Mn3Co2Al3 (P-6m2)

This crystal was built from Mn3Ir2Al3 (P-6m2; itself made from IrAl3 by substitution) by replacing Ir by Co.

How was it computed?
PBE: plane-wave DFT (VASP), gave the structure
SevenNet-0: machine-learned potential, relaxed for itself

Computing times, on virtual CPUs of a shared server
Method | k-points | One run
PBE (VASP) | 10×10×5 | 2.9 min on 2 CPUs
SevenNet-0 | n/a | under 1 s on 1 CPU
One run is the wall time to compute the 8-atom cell from scratch, at fixed geometry with those k-points, plus any analysis of its bands, orbitals and charges, which differs between methods.

The density of states is a broadened average over interpolated bands, and can be 20% or more from the value at the Fermi level itself. The formation energy's elemental references include antiferromagnetic fcc Mn. Bulk Mn3Co2Al3 was computed with parallel spins. At its relaxed geometry under PBE, one antiparallel start ends about 30 meV per magnetic atom higher, and no other order was tried.

Where are the atoms?
The crystal is hexagonal (P-6m2). Its primitive cell in extended XYZ format, in Å:
8
Lattice="0 3.5354 2.0412 0 -3.5354 2.0412 7.5215 0 0" pbc="T T T"
Al 3.761 1.178 2.041
Al 6.198 -1.178 2.041
Al 1.323 -1.178 2.041
Mn 0 1.178 2.041
Mn 2.475 0 0
Mn 5.046 0 0
Co 0 0 0
Co 3.761 -1.178 2.041

What does the calculation predict?
Property | PBE | SevenNet-0
Formation energy (eV/atom) | −0.209 | −0.238
Spin moment per atom (μB) | 1.34 | n/a
Volume per atom (Å³) | 13.57 | 13.45
Bulk modulus (GPa) | n/a | 104
Density of states at E_F (states/eV per atom) | 0.72 | n/a

It has no band gap in PBE, and the states at the Fermi level are mainly Mn d and Co d.

What is known of its stability?
At 0 K, SevenNet-0 finds it unstable, with imaginary vibration at the zone centre (down to 85i cm⁻¹).